Relaxed structures: ZrTi3O8

One point defect at a time was put into ZrTi3O8: Zr vacancy; O interstitial. The perfect cell has 48 atoms. Its lattice was held, and the atoms relaxed.

A neutral Zr vacancy in ZrTi3O8 (Cm), 48-atom cell, spin-polarized, relaxed in PBE:
47
Lattice="7.6457 0 0 -3.8228 -6.7428 0 0 3.6119 -12.0127" pbc="T T T"
O -0.156 -0.975 -11.32
O 3.9 -0.933 -11.259
Ti 3.735 1.204 -10.947
Ti -0.075 1.349 -10.741
O 5.7 1.156 -10.479
O 1.861 1.115 -10.448
O 3.769 3.095 -10.409
O 3.796 -3.607 -10.346
Ti -0.054 -2.071 -9.685
Ti 3.8 -1.959 -9.642
O -1.94 -1.693 -9.174
O 1.865 -1.696 -9.212
O -0.042 0.326 -8.987
O 3.778 0.223 -8.935
Zr 5.682 0.55 -8.333
Zr 1.878 0.583 -8.328
O 1.878 -4.364 -7.659
O -0.038 -2.437 -7.724
O 3.793 -2.379 -7.695
O -1.944 -4.365 -7.566
Ti 1.867 -2.602 -7.311
Ti -1.947 -2.59 -7.222
O 1.804 -0.537 -6.64
O 5.805 -0.54 -6.646
O 1.93 -2.847 -5.443
O -1.998 -2.723 -5.338
Ti 1.985 -0.349 -4.762
O 3.824 -0.474 -4.702
Ti 5.641 -0.536 -4.731
O -0.014 -0.402 -4.401
O -1.839 -5.303 -4.325
O 1.872 -5.443 -4.213
Ti 1.947 -3.508 -3.814
Ti -2.019 -3.599 -3.695
O 3.742 -3.771 -3.183
O 1.899 -1.576 -3.178
O 0.117 -3.514 -3.083
O 5.786 -1.645 -3.067
Zr 0.025 -1.2 -2.45
O -1.872 -4.263 -1.655
O -3.75 -6.217 -1.488
O 1.175 -5.696 -1.46
O 1.85 -4.555 -1.298
Ti 3.992 -4.447 -1.116
Ti -0.155 -4.169 -1.05
O 3.647 -2.526 -0.676
O 0.036 -2.333 -0.631

A neutral O interstitial in ZrTi3O8 (Cm), 48-atom cell, relaxed in PBE:
49
Lattice="7.6457 0 0 -3.8228 -6.7428 0 0 3.6119 -12.0127" pbc="T T T"
O -0.694 -0.941 -11.348
O 0.767 -0.941 -11.348
O 3.859 -0.891 -11.273
Ti 0.037 1.285 -10.812
Ti 3.859 1.284 -10.806
O 0.037 -3.598 -10.382
O 1.974 1.261 -10.377
O 5.744 1.261 -10.377
O 0.036 3.104 -10.365
Ti 0.036 -2.005 -9.657
Ti 3.859 -2.001 -9.657
O -1.91 -1.708 -9.102
O 1.983 -1.708 -9.102
O 0.036 0.227 -9.029
O 3.859 0.277 -8.932
Zr 1.945 0.562 -8.347
Zr 5.773 0.562 -8.347
O 0.036 -2.454 -7.725
O 3.859 -2.44 -7.641
O -1.898 -4.43 -7.487
O 1.971 -4.43 -7.487
Ti -1.886 -2.654 -7.178
Ti 1.959 -2.654 -7.178
O 1.916 -0.542 -6.636
O 5.803 -0.542 -6.636
O -1.851 -2.695 -5.283
O 1.924 -2.695 -5.283
Ti 1.942 -0.57 -4.814
Ti 5.777 -0.57 -4.814
O 0.037 -0.66 -4.406
O 3.859 -0.668 -4.435
O 1.941 1.28 -4.366
O 5.778 1.28 -4.366
Ti -1.895 -3.83 -3.689
Ti 1.968 -3.83 -3.69
O 3.859 -3.478 -3.218
O 0.037 -3.54 -3.134
O 1.942 -1.532 -2.937
O 5.777 -1.532 -2.937
Zr 3.859 -1.264 -2.355
Zr 0.037 -1.234 -2.324
O -1.917 -4.224 -1.733
O 1.99 -4.225 -1.734
O 0.036 -6.21 -1.562
O 3.86 -6.225 -1.476
Ti 0.037 -4.453 -1.265
Ti 3.859 -4.448 -1.159
O 0.037 -2.368 -0.621
O 3.859 -2.342 -0.625
